Relaxed structures: Sr3Cu4As4

One point defect at a time was put into Sr3Cu4As4: Cu vacancy (3-fold site); As vacancy (3-fold site); Sr vacancy (site 2 of 2). The perfect cell has 33 atoms. Its lattice was held, and the atoms relaxed.

Sr3Cu4As4 (P-3m1), relaxed in r2SCAN:
{"group": "P-3m1", "cell": {"a": 4.172, "c": 15.73}, "sites": [["As", "2d", "1/3", "2/3", 0.1379], ["As", "2d", "1/3", "2/3", 0.5948], ["Cu", "2d", "1/3", "2/3", 0.4423], ["Cu", "2d", "1/3", "2/3", 0.8591], ["Sr", "1a", 0, 0, 0], ["Sr", "2c", 0, 0, 0.2803]]}

Sr3Cu4As4 (P-3m1), relaxed in PBEsol:
{"group": "P-3m1", "cell": {"a": 4.135, "c": 15.537}, "sites": [["As", "2d", "1/3", "2/3", 0.405], ["As", "2d", "1/3", "2/3", 0.8621], ["Cu", "2d", "1/3", "2/3", 0.1417], ["Cu", "2d", "1/3", "2/3", 0.5587], ["Sr", "1a", 0, 0, 0], ["Sr", "2c", 0, 0, 0.2801]]}

A neutral Cu vacancy (3-fold site) in Sr3Cu4As4 (P-3m1), 33-atom cell, relaxed in r2SCAN:
{"group": "P31m", "cell": {"a": 7.226, "c": 15.73}, "sites": [["As", "1a", 0, 0, 0.4054], ["As", "1a", 0, 0, 0.8626], ["As", "2b", "1/3", "2/3", 0.4033], ["As", "2b", "1/3", "2/3", 0.8629], ["As", "3c", 0, 0.3339, 0.5942], ["As", "3c", 0, 0.3401, 0.1384], ["Cu", "1a", 0, 0, 0.5573], ["Cu", "2b", "1/3", "2/3", 0.1409], ["Cu", "2b", "1/3", "2/3", 0.5557], ["Cu", "3c", 0, 0.3343, 0.861], ["Cu", "3c", 0, 0.3351, 0.4419], ["Sr", "3c", 0, 0.6668, 0.7204], ["Sr", "3c", 0, 0.6736, 0.0054], ["Sr", "3c", 0, 0.6748, 0.2746]]}

A neutral Cu vacancy (3-fold site) in Sr3Cu4As4 (P-3m1), 33-atom cell, relaxed in PBEsol:
{"group": "P31m", "cell": {"a": 7.163, "c": 15.537}, "sites": [["As", "1a", 0, 0, 0.4058], ["As", "1a", 0, 0, 0.8623], ["As", "2b", "1/3", "2/3", 0.403], ["As", "2b", "1/3", "2/3", 0.8629], ["As", "3c", 0, 0.3339, 0.5942], ["As", "3c", 0, 0.3374, 0.1385], ["Cu", "1a", 0, 0, 0.5588], ["Cu", "2b", "1/3", "2/3", 0.1415], ["Cu", "2b", "1/3", "2/3", 0.5568], ["Cu", "3c", 0, 0.3341, 0.8603], ["Cu", "3c", 0, 0.3352, 0.4408], ["Sr", "3c", 0, 0.6668, 0.7206], ["Sr", "3c", 0, 0.6728, 0.005], ["Sr", "3c", 0, 0.6744, 0.2748]]}

A neutral As vacancy (3-fold site) in Sr3Cu4As4 (P-3m1), 33-atom cell, relaxed in r2SCAN:
{"group": "P31m", "cell": {"a": 7.226, "c": 15.73}, "sites": [["As", "1a", 0, 0, 0.4048], ["As", "2b", "1/3", "2/3", 0.4049], ["As", "2b", "1/3", "2/3", 0.8634], ["As", "3c", 0, 0.3331, 0.596], ["As", "3c", 0, 0.3332, 0.1367], ["Cu", "1a", 0, 0, 0.1393], ["Cu", "1a", 0, 0, 0.558], ["Cu", "2b", "1/3", "2/3", 0.1407], ["Cu", "2b", "1/3", "2/3", 0.5578], ["Cu", "3c", 0, 0.3331, 0.4427], ["Cu", "3c", 0, 0.3421, 0.8585], ["Sr", "3c", 0, 0.6654, 0.7176], ["Sr", "3c", 0, 0.6661, 0.0021], ["Sr", "3c", 0, 0.6669, 0.2805]]}

A neutral As vacancy (3-fold site) in Sr3Cu4As4 (P-3m1), 33-atom cell, relaxed in PBEsol:
{"group": "P31m", "cell": {"a": 7.163, "c": 15.537}, "sites": [["As", "1a", 0, 0, 0.4045], ["As", "2b", "1/3", "2/3", 0.4049], ["As", "2b", "1/3", "2/3", 0.8634], ["As", "3c", 0, 0.3331, 0.5962], ["As", "3c", 0, 0.3332, 0.1367], ["Cu", "1a", 0, 0, 0.1402], ["Cu", "1a", 0, 0, 0.5586], ["Cu", "2b", "1/3", "2/3", 0.1412], ["Cu", "2b", "1/3", "2/3", 0.5588], ["Cu", "3c", 0, 0.333, 0.4418], ["Cu", "3c", 0, 0.3387, 0.8579], ["Sr", "3c", 0, 0.6654, 0.7185], ["Sr", "3c", 0, 0.6663, 0.0015], ["Sr", "3c", 0, 0.6667, 0.2801]]}

A neutral Sr vacancy (site 2 of 2) in Sr3Cu4As4 (P-3m1), 33-atom cell, relaxed in r2SCAN:
{"group": "P31m", "cell": {"a": 7.226, "c": 15.73}, "sites": [["As", "3c", 0, 0.3288, 0.406], ["As", "3c", 0, 0.333, 0.8605], ["As", "3c", 0, 0.6642, 0.1368], ["As", "3c", 0, 0.6644, 0.5943], ["Cu", "3c", 0, 0.329, 0.142], ["Cu", "3c", 0, 0.3318, 0.5571], ["Cu", "3c", 0, 0.6668, 0.8588], ["Cu", "3c", 0, 0.6677, 0.4435], ["Sr", "1a", 0, 0, 0.0035], ["Sr", "1a", 0, 0, 0.7194], ["Sr", "2b", "1/3", "2/3", 0.0014], ["Sr", "2b", "1/3", "2/3", 0.2785], ["Sr", "2b", "1/3", "2/3", 0.7203]]}

A neutral Sr vacancy (site 2 of 2) in Sr3Cu4As4 (P-3m1), 33-atom cell, relaxed in PBEsol:
{"group": "P31m", "cell": {"a": 7.163, "c": 15.537}, "sites": [["As", "3c", 0, 0.3257, 0.4049], ["As", "3c", 0, 0.333, 0.8606], ["As", "3c", 0, 0.6646, 0.5942], ["As", "3c", 0, 0.6649, 0.1375], ["Cu", "3c", 0, 0.3296, 0.1429], ["Cu", "3c", 0, 0.332, 0.5576], ["Cu", "3c", 0, 0.6644, 0.4423], ["Cu", "3c", 0, 0.6668, 0.8584], ["Sr", "1a", 0, 0, 0.0036], ["Sr", "1a", 0, 0, 0.7196], ["Sr", "2b", "1/3", "2/3", 0.0016], ["Sr", "2b", "1/3", "2/3", 0.2786], ["Sr", "2b", "1/3", "2/3", 0.7204]]}
